Relaxed structures: AlB2N3

Hydrostatic pressure was applied to AlB2N3. The atoms and the lattice relaxed at each pressure.

AlB2N3 (Cmcm), at 2 GPa, relaxed in rev-vdW-DF2 (VASP):
{"group": "Cmcm", "cell": {"a": 2.67, "b": 14.356, "c": 6.232}, "sites": [["Al", "4c", 0, 0.3344, 0.75], ["B", "4c", 0, 0.0084, 0.75], ["B", "4c", 0, 0.3417, 0.25], ["N", "4c", 0, 0.0902, 0.25], ["N", "4c", 0, 0.2077, 0.75], ["N", "4c", 0, 0.4415, 0.25]]}

AlB2N3 (Cmcm), at 4 GPa, relaxed in rev-vdW-DF2 (VASP):
{"group": "Cmcm", "cell": {"a": 2.664, "b": 14.337, "c": 6.035}, "sites": [["Al", "4c", 0, 0.333, 0.75], ["B", "4c", 0, 0.0071, 0.75], ["B", "4c", 0, 0.3433, 0.25], ["N", "4c", 0, 0.0914, 0.25], ["N", "4c", 0, 0.2063, 0.75], ["N", "4c", 0, 0.4429, 0.25]]}

AlB2N3 (Cmcm), at 8 GPa, relaxed in rev-vdW-DF2 (VASP):
{"group": "Cmcm", "cell": {"a": 2.652, "b": 14.297, "c": 5.77}, "sites": [["Al", "4c", 0, 0.3318, 0.75], ["B", "4c", 0, 0.0059, 0.75], ["B", "4c", 0, 0.3447, 0.25], ["N", "4c", 0, 0.0924, 0.25], ["N", "4c", 0, 0.2051, 0.75], ["N", "4c", 0, 0.4441, 0.25]]}
